Orthorhombic Ca3Zn9InGa2 from first principles

This crystal was built from CaZn3Ga (I4mm) by replacing 33.3% of the Ga by In in an ordered pattern.

r2SCAN: meta-GGA DFT (VASP), gave the structure
PBEsol: plane-wave DFT (GPAW), relaxed for itself
SevenNet-0: machine-learned potential, relaxed for itself

Computing times, on virtual CPUs of a shared Intel Xeon server
Method | k-points | One run
r2SCAN (VASP) | 6×6×6 | not given
r2SCAN (GPAW) | 6×6×6 | 62 min on 8 CPUs
PBEsol (GPAW) | 6×6×6 | 20 min on 8 CPUs
SevenNet-0 | n/a | under 1 s on 1 CPU
One run is the wall time to compute the 15-atom cell from scratch, at fixed geometry with those k-points, plus any analysis of its bands, orbitals and charges, which differs between methods.

The density of states is a broadened average over interpolated bands, and can be 20% or more from the value at the Fermi level itself.

Formation energy (eV/atom): r2SCAN gives −0.307, PBEsol gives −0.261, SevenNet-0 gives −0.299
Volume per atom (Å³): r2SCAN gives 19.40, PBEsol gives 19.01, SevenNet-0 gives 20.01
Bulk modulus (GPa): SevenNet-0 gives 51
Density of states within 0.4 eV of E_F (states/eV per atom): r2SCAN gives 0.38, PBEsol gives 0.41

It has no band gap in r2SCAN.

At 0 K, SevenNet-0 finds no imaginary vibration in a supercell of 60 atoms.

Orthorhombic, Fmm2 (No. 42), with a = 6.109 Å, b = 17.928 Å, c = 10.628 Å
Ca 4a (0, 0, 0.9929), 8c (0, 0.3313, 0.0024)
Zn 8c (0, 0.3328, 0.3750), 4a (0, 0, 0.3867), 16e (0.219, 0.0921, 0.2577), 8b (1/4, 1/4, 0.2443)
In 4a (0, 0, 0.6394)
Ga 8c (0, 0.1694, 0.1056)